Monoclinic Pt6LiPd3 from first principles

This crystal was derived from Pt3Pd2 (R-3m; itself made from Pt by substitution) by replacing 25% of the Pd by Li in an ordered pattern.

The geometry is from PBEsol (VASP, 520 eV cutoff) under symmetry constraints. Values from the machine-learned potential PET-OMat-S follow a separate relaxation.

Computing times, on virtual CPUs of a shared server
Method | k-points | One run
PBEsol (VASP) | 11×7×3 | 3.3 min on 2 CPUs
LAK (VASP) | 11×7×3 | 6.4 min on 4 CPUs
PET-OMat-S | n/a | under 1 s on 1 CPU
One run is the wall time to compute the 10-atom cell from scratch, at fixed geometry with those k-points, plus any analysis of its bands, orbitals and charges, which differs between methods.

The density of states is a broadened average over interpolated bands, and can be 20% or more from the value at the Fermi level itself.

Method | Formation energy (eV/atom) | Volume per atom (Å³) | Bulk modulus (GPa) | Density of states within 0.4 eV of E_F (states/eV per atom)
PBEsol | −0.157 | 14.53 | n/a | 1.17
PET-OMat-S | −0.178 | 15.16 | 190 | n/a

It has no band gap in PBEsol, and the states at the Fermi level are mainly Pt d and Pd d.

At 0 K, PET-OMat-S finds no imaginary vibration in a supercell of 80 atoms. Its PBEsol energy of mixing from Pt3Pd2 and Pt3Li2 in the R-3m structure is −24 meV/atom.

The crystal is monoclinic (Pm). Its primitive cell in POSCAR format:
Pt6LiPd3
1.0
2.7337 0 0
0 -4.7023 0.0102
0 1.5916 -11.3094
Li Pd Pt
1 3 6
Direct
0.5 0.1 0.8007
0 0.6001 0.8007
0.5 0.8961 0.2005
0 0.3955 0.1954
0 0.2067 0.6067
0.5 0.7076 0.6065
0 0.9937 0.9951
0.5 0.4921 0.9951
0 0.8047 0.4026
0.5 0.3034 0.3968